Relaxed structures: Sr2Cu2SiGe

Biaxial strain was applied to Sr2Cu2SiGe in the (001) plane. Positive strain is tensile. Indices refer to the conventional cell of the ordered crystal (Pmm2). On the hexagonal axes of the simpler crystal in which Si and Ge aren't told apart, (001) is of the type {10-10}. The atoms and the rest of the lattice relaxed, so that the only stress is the imposed one.

Sr2Cu2SiGe (Pmm2), -2% biaxial strain in the (001) plane, relaxed in PBEsol (GPAW):
{"group": "Pmm2", "cell": {"a": 4.028, "b": 4.515, "c": 7.257}, "sites": [["Cu", "1b", 0, 0.5, 0.9904], ["Cu", "1d", 0.5, 0.5, 0.5041], ["Ge", "1d", 0.5, 0.5, 0.1688], ["Si", "1b", 0, 0.5, 0.6656], ["Sr", "1a", 0, 0, 0.3371], ["Sr", "1c", 0.5, 0, 0.8341]]}

Sr2Cu2SiGe (Pmm2), -1% biaxial strain in the (001) plane, relaxed in PBEsol (GPAW):
{"group": "Pmm2", "cell": {"a": 4.069, "b": 4.561, "c": 7.189}, "sites": [["Cu", "1b", 0, 0.5, 0.9916], ["Cu", "1d", 0.5, 0.5, 0.5055], ["Ge", "1d", 0.5, 0.5, 0.1687], ["Si", "1b", 0, 0.5, 0.6652], ["Sr", "1a", 0, 0, 0.3358], ["Sr", "1c", 0.5, 0, 0.8332]]}

Sr2Cu2SiGe (Pmm2), +1% biaxial strain in the (001) plane, relaxed in PBEsol (GPAW):
{"group": "Pmm2", "cell": {"a": 4.152, "b": 4.653, "c": 7.052}, "sites": [["Cu", "1b", 0, 0.5, 0.994], ["Cu", "1d", 0.5, 0.5, 0.5086], ["Ge", "1d", 0.5, 0.5, 0.1684], ["Si", "1b", 0, 0.5, 0.6639], ["Sr", "1a", 0, 0, 0.3336], ["Sr", "1c", 0.5, 0, 0.8315]]}

Sr2Cu2SiGe (Pmm2), +2% biaxial strain in the (001) plane, relaxed in PBEsol (GPAW):
{"group": "Pmm2", "cell": {"a": 4.193, "b": 4.699, "c": 6.991}, "sites": [["Cu", "1b", 0, 0.5, 0.9951], ["Cu", "1d", 0.5, 0.5, 0.5102], ["Ge", "1d", 0.5, 0.5, 0.168], ["Si", "1b", 0, 0.5, 0.6631], ["Sr", "1a", 0, 0, 0.3327], ["Sr", "1c", 0.5, 0, 0.8308]]}

Sr2Cu2SiGe (Pmm2), +2% biaxial strain in the (001) plane, other dimensions held, relaxed in PBEsol (GPAW):
{"group": "Pmm2", "cell": {"a": 4.193, "b": 4.699, "c": 7.12}, "sites": [["Cu", "1b", 0, 0.5, 0.9936], ["Cu", "1d", 0.5, 0.5, 0.5087], ["Ge", "1d", 0.5, 0.5, 0.1685], ["Si", "1b", 0, 0.5, 0.6639], ["Sr", "1a", 0, 0, 0.3338], ["Sr", "1c", 0.5, 0, 0.8314]]}
